Relaxed structures: SrAg2SiS3Se

In SrAg2SiS3Se, every S atom was replaced by O or Te. Each began in the structure of SrAg2SiS3Se, and the atoms and the lattice relaxed within its symmetry.

SrAg2SiS3Se (P1), relaxed in HSE06 (VASP):
8
Lattice="6.1951 0.0076 0.0128 -2.4404 5.6981 -0.0246 -1.3777 -3.0854 5.2076" pbc="T T T"
S 3.647 0.288 0.842
Si 2.849 2.254 0.902
S 0.733 2.185 1.052
Ag 2.122 -1.241 2.108
Se -2.592 3.35 2.735
Sr -0.906 0.747 3.581
S 2.105 0.241 4.391
Ag 4.74 -3.021 5.131

SrAg2SiO3Se (P1), relaxed in PBEsol (GPAW) (doubtful: it relaxed to a cell whose proportions differ from the given one's by over 8%):
8
Lattice="4.89 0.0317 0.2963 -1.9104 5.9749 0.7437 -0.8591 -2.4374 4.1831" pbc="T T T"
Ag 0.038 0.1 0.084
Si 2.24 2.334 1.106
O 0.625 2.239 1.216
O 3.062 0.984 1.464
Ag 1.966 -0.915 1.996
Se 2.653 4.038 2.842
Sr -0.593 1.279 3.273
O 1.849 0.694 3.961

SrAg2SiTe3Se (P1), relaxed in PBEsol (GPAW):
8
Lattice="6.6997 0.0218 0.0167 -2.6331 6.0917 -0.1855 -1.4975 -3.4478 5.5637" pbc="T T T"
Te 4.024 0.144 0.899
Si 3.132 2.492 1.089
Te 0.615 2.316 1.232
Ag -0.752 4.842 1.695
Se -2.711 3.55 2.898
Sr -0.986 0.601 3.765
Te 2.364 0.141 4.493
Ag -3.931 2.67 5.238

SrAg2SiTe3Se (P1), relaxed in HSE06 (VASP):
8
Lattice="6.8125 -0.1433 -0.2445 -2.8205 6.3236 0.1272 -1.6555 -3.3104 5.6953" pbc="T T T"
Te 3.957 0.084 0.838
Si 3.089 2.44 1.042
Te 0.578 2.376 1.151
Ag 1.942 -1.285 2.086
Se -2.876 3.624 3.121
Sr -1.208 0.991 3.961
Te 2.122 0.334 4.642
Ag -4.244 3.06 5.613
